Relaxed structures: Zr6RhSb2

One point defect at a time was put into Zr6RhSb2: Zr vacancy (13-fold site); Sb vacancy; Rh interstitial. The perfect cell has 27 atoms. Its lattice was held, and the atoms relaxed.

A neutral Zr vacancy (13-fold site) in Zr6RhSb2 (P31m), 27-atom cell, relaxed in r2SCAN:
26
Lattice="3.9346 -6.8149 -3.6557 -7.8692 0 -3.6557 3.9346 6.8149 -3.6557" pbc="T T T"
Zr -0.961 -1.679 -9.182
Zr 1.934 -0.007 -9.182
Zr -0.993 1.72 -9.097
Zr -2.323 -4.052 -7.32
Zr -3.201 -0.044 -7.278
Rh -0.016 0.028 -7.335
Zr 4.67 -0.014 -7.32
Zr 1.639 2.75 -7.278
Zr 1.612 -2.792 -7.227
Sb -0.025 -4.571 -5.484
Sb 3.971 -2.264 -5.484
Zr -0.979 -1.689 -5.489
Zr 1.953 0.003 -5.489
Zr -0.982 1.7 -5.486
Sb -3.931 2.305 -5.535
Sb -0.03 4.557 -5.535
Sb -3.958 -2.291 -5.438
Zr -5.908 -0.005 -5.417
Sb 3.963 2.283 -5.438
Zr 2.958 5.114 -5.417
Rh 3.896 -6.748 -3.655
Zr 1.616 -2.8 -3.75
Zr -3.149 0.033 -3.682
Zr 1.545 2.744 -3.682
Rh 0.02 -0.035 -3.635
Zr -0.983 1.702 -1.876

A neutral Zr vacancy (13-fold site) in Zr6RhSb2 (P31m), 27-atom cell, relaxed in PBEsol:
26
Lattice="3.899 -6.7532 -3.6064 -7.7979 0 -3.6064 3.899 6.7532 -3.6064" pbc="T T T"
Zr -0.962 -1.678 -9.066
Zr 1.934 -0.006 -9.066
Zr -0.99 1.714 -8.968
Zr -2.302 -4.012 -7.216
Zr 1.593 -2.759 -7.151
Zr -3.164 -0.05 -7.185
Rh -0.008 0.013 -7.241
Zr 4.626 -0.012 -7.216
Zr 1.626 2.715 -7.185
Sb -3.892 2.286 -5.472
Sb -0.033 4.514 -5.472
Sb -0.017 -4.524 -5.409
Sb -3.927 -2.269 -5.353
Sb 3.927 -2.247 -5.409
Zr -0.974 -1.684 -5.41
Zr 1.945 0.001 -5.41
Zr -0.977 1.693 -5.428
Sb 3.929 2.266 -5.353
Zr -5.841 -0.004 -5.345
Zr 2.924 5.057 -5.345
Zr 1.596 -2.765 -3.676
Rh 3.861 -6.687 -3.604
Zr -3.115 0.039 -3.633
Rh 0.017 -0.029 -3.581
Zr 1.524 2.717 -3.633
Zr -0.981 1.699 -1.84

A neutral Sb vacancy in Zr6RhSb2 (P31m), 27-atom cell, relaxed in r2SCAN:
{"group": "R3", "cell": {"a": 13.63, "c": 10.967}, "sites": [["Rh", "9b", 0.0009, 0.3318, 0.3335], ["Sb", "3a", 0, 0, 0.1748], ["Sb", "3a", 0, 0, 0.8253], ["Sb", "9b", 0.0019, 0.6678, 0.8333], ["Zr", "9b", 0.0621, 0.8653, 0.9997], ["Zr", "9b", 0.0634, 0.8625, 0.3349], ["Zr", "9b", 0.0635, 0.8629, 0.6654], ["Zr", "9b", 0.1648, 0.4173, 0.834], ["Zr", "9b", 0.1654, 0.4163, 0.4986], ["Zr", "9b", 0.1671, 0.4185, 0.1674]]}

A neutral Sb vacancy in Zr6RhSb2 (P31m), 27-atom cell, relaxed in PBEsol:
{"group": "R3", "cell": {"a": 13.506, "c": 10.819}, "sites": [["Rh", "9b", 0.001, 0.3317, 0.3334], ["Sb", "3a", 0, 0, 0.1741], ["Sb", "3a", 0, 0, 0.8263], ["Sb", "9b", 0.0017, 0.6676, 0.8333], ["Zr", "9b", 0.0627, 0.8655, 0.9997], ["Zr", "9b", 0.0639, 0.8635, 0.6657], ["Zr", "9b", 0.0639, 0.863, 0.3346], ["Zr", "9b", 0.1657, 0.4177, 0.8336], ["Zr", "9b", 0.1663, 0.4168, 0.4988], ["Zr", "9b", 0.1692, 0.4204, 0.1674]]}

A neutral Rh interstitial in Zr6RhSb2 (P31m), 27-atom cell, relaxed in r2SCAN:
28
Lattice="3.9346 -6.8149 -3.6557 -7.8692 0 -3.6557 3.9346 6.8149 -3.6557" pbc="T T T"
Rh -0.027 0.018 -10.922
Zr 1.93 0.025 -9.079
Zr -0.999 1.716 -9.079
Zr -0.937 -1.559 -8.669
Zr 1.602 -2.812 -7.277
Zr -3.293 0.014 -7.277
Zr 4.788 0.019 -7.304
Zr 1.573 2.789 -7.331
Zr -2.435 4.188 -7.304
Zr -2.402 -4.096 -7.243
Rh 0.05 0.151 -7.136
Zr 2.09 -0.066 -5.565
Zr -1.158 1.809 -5.565
Sb -0.016 -4.561 -5.473
Sb -3.998 -2.262 -5.473
Sb 4.003 -2.338 -5.516
Zr -1.021 -1.703 -5.507
Sb -4.082 2.33 -5.516
Sb 3.908 2.309 -5.486
Sb -0.01 4.571 -5.486
Zr 2.927 -5.143 -5.437
Rh 0.015 0.09 -3.903
Zr 1.61 -2.772 -3.699
Zr -3.262 0.041 -3.699
Zr 1.341 2.387 -3.747
Rh 2.565 4.512 -3.62
Zr -0.929 -1.545 -2.242
Zr 1.895 -0.005 -1.781

A neutral Rh interstitial in Zr6RhSb2 (P31m), 27-atom cell, relaxed in PBEsol:
28
Lattice="3.899 -6.7532 -3.6064 -7.7979 0 -3.6064 3.899 6.7532 -3.6064" pbc="T T T"
Rh -0.034 0.006 -10.773
Zr 1.921 0.022 -8.953
Zr -0.997 1.707 -8.953
Zr -0.928 -1.543 -8.531
Zr 1.59 -2.779 -7.173
Zr -3.257 0.019 -7.173
Zr 4.751 0.028 -7.204
Zr 1.554 2.757 -7.232
Zr -2.407 4.16 -7.204
Zr -2.389 -4.074 -7.142
Rh 0.058 0.164 -7.018
Zr 2.105 -0.07 -5.49
Zr -1.168 1.82 -5.49
Zr 2.89 -5.095 -5.369
Sb -0.019 -4.52 -5.399
Sb 3.985 -2.325 -5.446
Sb -3.96 -2.244 -5.399
Zr -1.021 -1.703 -5.435
Sb -4.061 2.321 -5.446
Sb 3.873 2.301 -5.408
Sb 0 4.537 -5.408
Rh 0.012 0.085 -3.876
Zr 1.601 -2.744 -3.656
Zr -3.233 0.047 -3.656
Zr 1.314 2.34 -3.707
Rh 2.535 4.454 -3.566
Zr -0.922 -1.533 -2.224
Zr 1.885 -0.012 -1.763
